Computed properties of Y3Ir2CuAl3 (P-62m)

Y3Ir2CuAl3 was modelled from Y3Ni2CuAl3 (P-62m) by replacing Ni by Ir.

Method
Structure relaxed by r2SCAN in our DFT code. Relaxed separately: PBEsol (our DFT code) and the machine-learned potential MACE-MPA-0.

Computing times, on virtual CPUs of a shared AMD EPYC server
Method | k-points | One run
r2SCAN (our DFT code) | 5×5×8 | 63 s on 1 CPU
PBEsol (our DFT code) | 5×5×8 | 41 s on 1 CPU
TM (VASP) | 5×5×8 | not given
r2SCAN+rVV10 (our DFT code) | 5×5×8 | 44 s on 1 CPU
HSE06 (our DFT code) | 5×5×8 | 2.1 min on 4 CPUs
HISS (our DFT code) | 5×5×8 | 2 min on 4 CPUs
MACE-MPA-0 | n/a | under 1 s on 1 CPU
One run is the wall time to compute the 9-atom cell from scratch, at fixed geometry with those k-points, plus any analysis of its bands, orbitals and charges, which differs between methods.

The resistivity is only the part that phonons cause in a perfect, ordered crystal, by the Boltzmann equation with harmonic phonons and no thermal expansion. In tests, half of 74 compounds measured 1.1 to 2 times r2SCAN's value, or 1.2 to 2.1 times PBEsol's, in part from their defects. A quarter measured more, carbides often several times as much, and a few about a third less than was computed. Spin-orbit coupling is left out, and can matter with Ir: in tests with Ta, W, Re, Ir and Pt, leaving it out put the resistivity 4 to 36% low. The mean over directions is the inverse of the mean conductivity, and is near a polycrystal's value. The density of states is a broadened average over interpolated bands, and can be 20% or more from the value at the Fermi level itself.

Structure
The crystal is hexagonal, P-62m (No. 189), with a = 6.940 Å, c = 4.070 Å. Its sites are Al 3g (0, 0.2390, 1/2); Ir 2d (1/3, 2/3, 1/2); Cu 1a (0, 0, 0); Y 3f (0, 0.5857, 0).

Stability
At 0 K, r2SCAN finds no imaginary vibration in a supercell of 144 atoms.

Properties
Property | r2SCAN | PBEsol | MACE-MPA-0
Formation energy (eV/atom) | −0.804 | −0.731 | −0.736
Volume per atom (Å³) | 18.86 | 18.47 | 19.21
Resistivity from phonons at 300 K (mean over directions), in μΩ cm | 40.2 | 37.0 | n/a
Bulk modulus (GPa) | n/a | 116 | 97
Density of states at E_F (states/eV per atom) | 0.48 | 0.52 | n/a

It has no band gap in r2SCAN. It has none in HSE06 or HISS either.